HfZrTaTe4Se2 (Cm)

This crystal was built from HfZrTaS6 (Cm; itself made from HfS2 by substitution) by replacing S by Te, then replacing 33.3% of the Te by Se in an ordered pattern.

Method
Our DFT code relaxed the cell in r2SCAN+D3(BJ), with our DFT code's soft PAW datasets, plane waves to 500 eV, Gaussian smearing of 0.1 eV. That geometry also served for LDA (VASP). A copy was also relaxed with the hybrid HSE06+D3(BJ) (our DFT code) and rVV10 (our DFT code).

Computing times, on virtual CPUs of a shared Intel Xeon server
Method | k-points | One run
r2SCAN+D3(BJ) (our DFT code) | 8×8×4 | 4.3 min on 2 CPUs
r2SCAN+D3(BJ) (VASP) | 8×8×4 | not given
rVV10 (our DFT code) | 8×8×4 | 3.8 min on 1 CPU
LDA (VASP) | 8×8×4 | not given
r2SCAN+rVV10 (our DFT code) | 8×8×4 | 2.3 min on 2 CPUs
HSE06+D3(BJ) (our DFT code) | 8×8×4 | 2.2 min on 12 CPUs
One run is the wall time to compute the 9-atom cell from scratch, at fixed geometry with those k-points, plus any analysis of its bands, orbitals and charges, which differs between methods.

HSE06+D3(BJ) (our DFT code): In tests on layered crystals, this functional made a layer's own lattice about 1% too small, and put the layers about 3% too close. HSE06+D3(BJ) tends to make a metal's bands too wide and its moments too large, so a GGA is often nearer to measurement. The density of states is a broadened average over interpolated bands, and can be 20% or more from the value at the Fermi level itself.

Structure
The crystal is monoclinic (Cm). Its primitive cell in POSCAR format:
HfZrTaTe4Se2
1.0
0 -3.8031 0
-7.3275 1.9016 0.2656
2.9615 0 -9.1001
Te Se Zr Hf Ta
4 2 1 1 1
Direct
0.3103 0.6207 0.3504
0.0225 0.0451 0.3188
0.987 0.974 0.6988
0.3444 0.6889 0.9656
0.6999 0.3997 0.6187
0.6364 0.2729 0.0484
0.0018 0.0036 0.0079
0.3321 0.6642 0.6602
0.6655 0.331 0.3312

Properties
Property | r2SCAN+D3(BJ) | HSE06+D3(BJ) | rVV10 | LDA
Formation energy (eV/atom) | −0.967 | −0.961 | −0.759 | n/a
Volume per atom (Å³) | 27.84 | 25.30 | 28.58 | n/a
Density of states within 0.4 eV of E_F (states/eV per atom) | 0.38 | 0.31 | 0.44 | 0.43

It has no band gap in r2SCAN+D3(BJ). It has none in HSE06+D3(BJ) either.